Relaxed structures: YSc2In3N6

In YSc2In3N6, one Y atom in 4 was replaced by Sr, Zr or La. All runs used one cell of 48 atoms, in which the atoms and the lattice relaxed.

YSc2In3N6 (P4/mmm), relaxed in revPBE0:
{"group": "P4/mmm", "cell": {"a": 3.305, "c": 13.867}, "sites": [["In", "1a", 0, 0, 0], ["In", "2h", 0.5, 0.5, 0.1663], ["N", "1b", 0, 0, 0.5], ["N", "1c", 0.5, 0.5, 0], ["N", "2g", 0, 0, 0.1667], ["N", "2h", 0.5, 0.5, 0.3299], ["Sc", "2g", 0, 0, 0.3277], ["Y", "1d", 0.5, 0.5, 0.5]]}

YSc2In3N6 (P4/mmm), relaxed in HSE06:
{"group": "P4/mmm", "cell": {"a": 3.293, "c": 13.818}, "sites": [["In", "1a", 0, 0, 0], ["In", "2h", 0.5, 0.5, 0.1663], ["N", "1b", 0, 0, 0.5], ["N", "1c", 0.5, 0.5, 0], ["N", "2g", 0, 0, 0.1667], ["N", "2h", 0.5, 0.5, 0.33], ["Sc", "2g", 0, 0, 0.3278], ["Y", "1d", 0.5, 0.5, 0.5]]}

Sr substituting for Y in YSc2In3N6 (P4/mmm), 1 in 4, spin-polarized, relaxed in r2SCAN:
{"group": "C2", "cell": {"a": 28.567, "b": 6.632, "c": 6.633, "beta": 103.42}, "sites": [["In", "4c", 0.1669, 0.0008, 0.1669], ["In", "4c", 0.1669, 0.5008, 0.6669], ["In", "4c", 0.167, 0.5008, 0.167], ["In", "4c", 0.1675, 0.0008, 0.6675], ["In", "4c", 0.2498, 0.7508, 0.4998], ["In", "4c", 0.2499, 0.2508, 0.9999], ["N", "4c", 0.0036, 0.7426, 0.2454], ["N", "4c", 0.0037, 0.2591, 0.7619], ["N", "4c", 0.0853, 0.0009, 0.0857], ["N", "4c", 0.0853, 0.501, 0.5855], ["N", "4c", 0.0859, 0.5007, 0.0862], ["N", "4c", 0.0887, 0.0008, 0.5889], ["N", "4c", 0.1671, 0.7491, 0.9189], ["N", "4c", 0.1671, 0.2525, 0.4155], ["N", "4c", 0.1677, 0.749, 0.416], ["N", "4c", 0.1678, 0.2526, 0.9196], ["N", "4c", 0.2492, 0.0008, 0.7492], ["N", "4c", 0.25, 0.5008, 0.75], ["Sc", "4c", 0.0851, 0.2527, 0.8369], ["Sc", "4c", 0.0852, 0.749, 0.3332], ["Sc", "4c", 0.088, 0.7513, 0.8372], ["Sc", "4c", 0.0881, 0.2502, 0.3384], ["Sr", "2b", 0, 0.0008, 0.5], ["Y", "2a", 0, 0.0008, 0], ["Y", "2a", 0, 0.5008, 0], ["Y", "2b", 0, 0.5008, 0.5]]}

Sr substituting for Y in YSc2In3N6 (P4/mmm), 1 in 4, spin-polarized, relaxed in PBEsol:
{"group": "C2", "cell": {"a": 28.463, "b": 6.601, "c": 6.601, "beta": 103.41}, "sites": [["In", "4c", 0.1664, 0.0001, 0.1664], ["In", "4c", 0.1664, 0.5, 0.6664], ["In", "4c", 0.1665, 0.0001, 0.6665], ["In", "4c", 0.1671, 0.5001, 0.1671], ["In", "4c", 0.2499, 0.2501, 0.9998], ["In", "4c", 0.2499, 0.7501, 0.4999], ["N", "4c", 0.0036, 0.2419, 0.7455], ["N", "4c", 0.0036, 0.7579, 0.2616], ["N", "4c", 0.0847, 0.0004, 0.0847], ["N", "4c", 0.0847, 0.5004, 0.5848], ["N", "4c", 0.0852, 0.0004, 0.5851], ["N", "4c", 0.088, 0.5004, 0.088], ["N", "4c", 0.1667, 0.2483, 0.4186], ["N", "4c", 0.1667, 0.752, 0.9149], ["N", "4c", 0.1674, 0.2481, 0.9154], ["N", "4c", 0.1674, 0.7521, 0.4195], ["N", "4c", 0.2489, 0.5001, 0.2489], ["N", "4c", 0.25, 0.0001, 0.25], ["Sc", "4c", 0.0847, 0.752, 0.3368], ["Sc", "4c", 0.0847, 0.2476, 0.8324], ["Sc", "4c", 0.0875, 0.2499, 0.3373], ["Sc", "4c", 0.0876, 0.7494, 0.8378], ["Sr", "2a", 0, 0.4999, 0], ["Y", "2a", 0, 0.9999, 0], ["Y", "2b", 0, 0.4999, 0.5], ["Y", "2b", 0, 0.9999, 0.5]]}

Zr substituting for Y in YSc2In3N6 (P4/mmm), 1 in 4, relaxed in r2SCAN:
{"group": "I4/mmm", "cell": {"a": 6.567, "c": 27.773}, "sites": [["In", "4e", 0, 0, 0.1661], ["In", "4e", 0, 0, 0.3334], ["In", "8f", 0.25, 0.25, 0.25], ["In", "8g", 0, 0.5, 0.1664], ["N", "4d", 0, 0.5, 0.25], ["N", "4e", 0, 0, 0.084], ["N", "4e", 0, 0, 0.2492], ["N", "4e", 0, 0, 0.4187], ["N", "8g", 0, 0.5, 0.0845], ["N", "8h", 0.2419, 0.2419, 0.5], ["N", "16m", 0.2484, 0.2484, 0.3338], ["Sc", "16m", 0.2492, 0.2492, 0.4147], ["Y", "2a", 0, 0, 0], ["Y", "4c", 0, 0.5, 0], ["Zr", "2b", 0, 0, 0.5]]}

Zr substituting for Y in YSc2In3N6 (P4/mmm), 1 in 4, relaxed in PBEsol:
{"group": "I4/mmm", "cell": {"a": 6.537, "c": 27.656}, "sites": [["In", "4e", 0, 0, 0.1657], ["In", "4e", 0, 0, 0.3338], ["In", "8f", 0.25, 0.25, 0.25], ["In", "8g", 0, 0.5, 0.166], ["N", "4d", 0, 0.5, 0.25], ["N", "4e", 0, 0, 0.0835], ["N", "4e", 0, 0, 0.2491], ["N", "4e", 0, 0, 0.4192], ["N", "8g", 0, 0.5, 0.084], ["N", "8h", 0.242, 0.242, 0.5], ["N", "16m", 0.2484, 0.2484, 0.3342], ["Sc", "16m", 0.2492, 0.2492, 0.4151], ["Y", "2a", 0, 0, 0], ["Y", "4c", 0, 0.5, 0], ["Zr", "2b", 0, 0, 0.5]]}

Zr substituting for Y in YSc2In3N6 (P4/mmm), 1 in 4, relaxed in HSE06:
{"group": "I4/mmm", "cell": {"a": 6.551, "c": 27.618}, "sites": [["In", "4e", 0, 0, 0.166], ["In", "4e", 0, 0, 0.3335], ["In", "8f", 0.25, 0.25, 0.25], ["In", "8g", 0, 0.5, 0.1663], ["N", "4d", 0, 0.5, 0.25], ["N", "4e", 0, 0, 0.0839], ["N", "4e", 0, 0, 0.2491], ["N", "4e", 0, 0, 0.4189], ["N", "8g", 0, 0.5, 0.0845], ["N", "8h", 0.2419, 0.2419, 0.5], ["N", "16m", 0.2483, 0.2483, 0.3338], ["Sc", "16m", 0.2493, 0.2493, 0.4148], ["Y", "2a", 0, 0, 0], ["Y", "4c", 0, 0.5, 0], ["Zr", "2b", 0, 0, 0.5]]}

La substituting for Y in YSc2In3N6 (P4/mmm), 1 in 4, relaxed in r2SCAN:
{"group": "I4/mmm", "cell": {"a": 6.656, "c": 27.755}, "sites": [["In", "4e", 0, 0, 0.1677], ["In", "4e", 0, 0, 0.3324], ["In", "8f", 0.25, 0.25, 0.25], ["In", "8g", 0, 0.5, 0.1672], ["La", "2b", 0, 0, 0.5], ["N", "4d", 0, 0.5, 0.25], ["N", "4e", 0, 0, 0.0859], ["N", "4e", 0, 0, 0.2509], ["N", "4e", 0, 0, 0.4118], ["N", "8g", 0, 0.5, 0.0854], ["N", "8h", 0.2436, 0.2436, 0], ["N", "16m", 0.2481, 0.2481, 0.1672], ["Sc", "16m", 0.2476, 0.2476, 0.0874], ["Y", "2a", 0, 0, 0], ["Y", "4c", 0, 0.5, 0]]}

La substituting for Y in YSc2In3N6 (P4/mmm), 1 in 4, relaxed in PBEsol:
{"group": "I4/mmm", "cell": {"a": 6.622, "c": 27.645}, "sites": [["In", "4e", 0, 0, 0.1673], ["In", "4e", 0, 0, 0.3328], ["In", "8f", 0.25, 0.25, 0.25], ["In", "8g", 0, 0.5, 0.1668], ["La", "2b", 0, 0, 0.5], ["N", "4d", 0, 0.5, 0.25], ["N", "4e", 0, 0, 0.0851], ["N", "4e", 0, 0, 0.251], ["N", "4e", 0, 0, 0.4125], ["N", "8g", 0, 0.5, 0.0848], ["N", "8h", 0.2437, 0.2437, 0], ["N", "16m", 0.248, 0.248, 0.1668], ["Sc", "16m", 0.2475, 0.2475, 0.087], ["Y", "2a", 0, 0, 0], ["Y", "4c", 0, 0.5, 0]]}

La substituting for Y in YSc2In3N6 (P4/mmm), 1 in 4, relaxed in revPBE0:
{"group": "I4/mmm", "cell": {"a": 6.66, "c": 27.764}, "sites": [["In", "4e", 0, 0, 0.1678], ["In", "4e", 0, 0, 0.3323], ["In", "8f", 0.25, 0.25, 0.25], ["In", "8g", 0, 0.5, 0.1674], ["La", "2b", 0, 0, 0.5], ["N", "4d", 0, 0.5, 0.25], ["N", "4e", 0, 0, 0.0861], ["N", "4e", 0, 0, 0.2509], ["N", "4e", 0, 0, 0.4117], ["N", "8g", 0, 0.5, 0.0856], ["N", "8h", 0.2437, 0.2437, 0], ["N", "16m", 0.2482, 0.2482, 0.1673], ["Sc", "16m", 0.2476, 0.2476, 0.0876], ["Y", "2a", 0, 0, 0], ["Y", "4c", 0, 0.5, 0]]}

La substituting for Y in YSc2In3N6 (P4/mmm), 1 in 4, relaxed in HSE06:
{"group": "I4/mmm", "cell": {"a": 6.635, "c": 27.668}, "sites": [["In", "4e", 0, 0, 0.1678], ["In", "4e", 0, 0, 0.3324], ["In", "8f", 0.25, 0.25, 0.25], ["In", "8g", 0, 0.5, 0.1673], ["La", "2b", 0, 0, 0.5], ["N", "4d", 0, 0.5, 0.25], ["N", "4e", 0, 0, 0.086], ["N", "4e", 0, 0, 0.2509], ["N", "4e", 0, 0, 0.4118], ["N", "8g", 0, 0.5, 0.0856], ["N", "8h", 0.2436, 0.2436, 0], ["N", "16m", 0.2482, 0.2482, 0.1673], ["Sc", "16m", 0.2476, 0.2476, 0.0875], ["Y", "2a", 0, 0, 0], ["Y", "4c", 0, 0.5, 0]]}
